Tetragonal SnHfO3 from first principles

SnHfO3 was modelled from GeHfO3 (I4/m; itself made from PbTiO3 by substitution) by replacing Ge by Sn.

Method
We optimised the atoms and lattice with plane-wave PBEsol in VASP, keeping the symmetry. We then ran the hybrid HSE06@PBE (GPAW) and r2SCAN+rVV10 (VASP) on the result. For comparison we relaxed it with the machine-learned potential SevenNet-0.

Computing times, on virtual CPUs of a shared server
Method | k-points | One run
PBEsol (VASP) | 5×5×5 | not given
r2SCAN+rVV10 (VASP) | 5×5×5 | not given
HSE06@PBE (GPAW) | 3×3×3 | 17 min on 8 CPUs
SevenNet-0 | n/a | under 1 s on 1 CPU
One run is the wall time to compute the 20-atom cell from scratch, at fixed geometry with those k-points, plus any analysis of its bands, orbitals and charges, which differs between methods.

A machine-learned potential finds that this structure, once disturbed, distorts and gains at least 20 meV per atom. The HSE06@PBE k-mesh misses a band edge, which was reached by a step of 0.33 eV along the PBEsol bands.

Structure
data_SnHfO3
_symmetry_space_group_name_H-M 'I4/m'
_symmetry_Int_Tables_number 87
_cell_length_a 12.824
_cell_length_b 12.824
_cell_length_c 3.901
_cell_angle_alpha 90
_cell_angle_beta 90
_cell_angle_gamma 90
loop_
_atom_site_label
_atom_site_fract_x
_atom_site_fract_y
_atom_site_fract_z
O1 0.4766 0.1019 0
O2 0.2355 0.0607 0
O3 0.1721 0.2896 0
Sn1 0.3226 0.3548 0
Hf1 0.0334 0.3524 0

Hf has 6 O at 1.93 to 2.36 Å; Sn has 5 O at 2.10 to 2.69 Å.

Stability
At 0 K, SevenNet-0 finds it unstable, with imaginary vibration at the zone centre (down to 50i cm⁻¹).

Properties
Property | Method and value
Band gap (eV) | PBEsol gives 1.47, HSE06@PBE gives 2.41, r2SCAN+rVV10 gives 1.84
Formation energy (eV/atom) | PBEsol gives −2.585, SevenNet-0 gives −2.571
Volume per atom (Å³) | PBEsol gives 16.04, SevenNet-0 gives 17.09
Harmonic-mean electron mass (m_e) | PBEsol gives 0.410
Harmonic-mean hole mass (m_e) | PBEsol gives 1.05

In PBEsol the gap is direct; the valence edge is mainly O p and Sn s.